Crystal record: Zn2MnWO6 (P21/c)

Zn2MnWO6 was derived from Ca2MnWO6 (P21/c) by replacing Ca by Zn.

Method
PBEsol: plane-wave DFT (VASP), gave the structure
HSE06: hybrid DFT (VASP), at the PBEsol geometry

Computing times, on virtual CPUs of a shared AMD EPYC server
Method | k-points | One run
PBEsol (VASP) | 5×4×3 | not given
r2SCAN (VASP) | 5×4×3 | not given
HSE06 (VASP) | 3×2×2 | not given
PBEsol+DMFT (w2dynamics) | 8×8×4 | 15 min on 16 CPUs
One run is the wall time to compute the 20-atom cell from scratch, at fixed geometry with those k-points, plus any analysis of its bands, orbitals and charges, which differs between methods. DMFT's k-points and times are for primitive cells, which can have fewer atoms, and one run covers its bands and all the iterations of its loop.

Spin-orbit coupling is left out of the properties listed below, though the crystal holds W. The formation energy's elemental references include antiferromagnetic fcc Mn. The spins were started parallel, and another order may lie lower.

Properties
Band gap (eV): PBEsol gives 0.00, HSE06 gives 1.56
Formation energy (eV/atom): PBEsol gives −1.708
Spin moment per atom (μB): PBEsol gives 0.50, HSE06 gives 0.50
Volume per atom (Å³): PBEsol gives 10.54

It has no band gap in PBEsol. The machine-learned potential PET-OMat-S disagrees on the volume per atom, giving 11.30 Å³. Dynamical mean-field theory (PBEsol+DMFT in w2dynamics; U = 6.8 eV and J = 0.76 eV on Mn d; a static U of 8 eV on O p) describes the paramagnet at 600 K. Such results depend on U and J, and a gap is typically 0.6 eV off. The paramagnet is an insulator, whose states are 53% Mn d just below the gap and 2% just above. It has a gap of about 1.7 eV and unscreened d moments of up to 4.8 μB.

Stability
At 0 K, the machine-learned potential PET-OMat-S finds it unstable, with imaginary vibration in a supercell of 80 atoms (down to 91i cm⁻¹).

Structure
The crystal is monoclinic (P21/c). Its primitive cell in POSCAR format:
Zn2MnWO6
1.0
5.191 0 -0.0708
0 5.2016 0
-5.2521 0 7.8784
O Zn Mn W
12 4 2 2
Direct
0.1257 0.6678 0.9465
0.8743 0.3322 0.0535
0.8743 0.1678 0.5535
0.1257 0.8322 0.4465
0.2636 0.1864 0.916
0.7364 0.8136 0.084
0.7364 0.6864 0.584
0.2636 0.3136 0.416
0.3861 0.5971 0.7686
0.6139 0.4029 0.2314
0.6139 0.0971 0.7314
0.3861 0.9029 0.2686
0.2532 0.5275 0.2411
0.7468 0.4725 0.7589
0.7468 0.0275 0.2589
0.2532 0.9725 0.7411
0 0.5 0.5
0 0 0
0.5 0.5 0
0.5 0 0.5